Relaxed structures: CdZn4Te5

A uniaxial stress strained CdZn4Te5 along [001]. Positive strain is tensile. The atoms and the rest of the lattice relaxed, so that the only stress is the imposed one.

CdZn4Te5 (I-4m2), -0.5% uniaxial strain along [001], relaxed in LDA (VASP):
{"group": "I-4m2", "cell": {"a": 4.307, "c": 30.392}, "sites": [["Cd", "2b", 0, 0, 0.5], ["Te", "2c", 0, 0.5, 0.25], ["Te", "4f", 0, 0.5, 0.0565], ["Te", "4f", 0, 0.5, 0.6531], ["Zn", "4e", 0, 0, 0.1046], ["Zn", "4e", 0, 0, 0.2984]]}

CdZn4Te5 (I-4m2), +0.5% uniaxial strain along [001], relaxed in LDA (VASP):
{"group": "I-4m2", "cell": {"a": 4.291, "c": 30.697}, "sites": [["Cd", "2b", 0, 0, 0.5], ["Te", "2c", 0, 0.5, 0.25], ["Te", "4f", 0, 0.5, 0.0565], ["Te", "4f", 0, 0.5, 0.6531], ["Zn", "4e", 0, 0, 0.1046], ["Zn", "4e", 0, 0, 0.2984]]}

CdZn4Te5 (I-4m2), +1% uniaxial strain along [001], relaxed in LDA (VASP):
{"group": "I-4m2", "cell": {"a": 4.283, "c": 30.85}, "sites": [["Cd", "2b", 0, 0, 0.5], ["Te", "2c", 0, 0.5, 0.25], ["Te", "4f", 0, 0.5, 0.0565], ["Te", "4f", 0, 0.5, 0.6531], ["Zn", "4e", 0, 0, 0.1046], ["Zn", "4e", 0, 0, 0.2984]]}

CdZn4Te5 (I-4m2), +1% uniaxial strain along [001], other dimensions held, relaxed in LDA (VASP):
{"group": "I-4m2", "cell": {"a": 4.299, "c": 30.85}, "sites": [["Cd", "2b", 0, 0, 0.5], ["Te", "2c", 0, 0.5, 0.25], ["Te", "4f", 0, 0.5, 0.0565], ["Te", "4f", 0, 0.5, 0.6531], ["Zn", "4e", 0, 0, 0.1046], ["Zn", "4e", 0, 0, 0.2984]]}
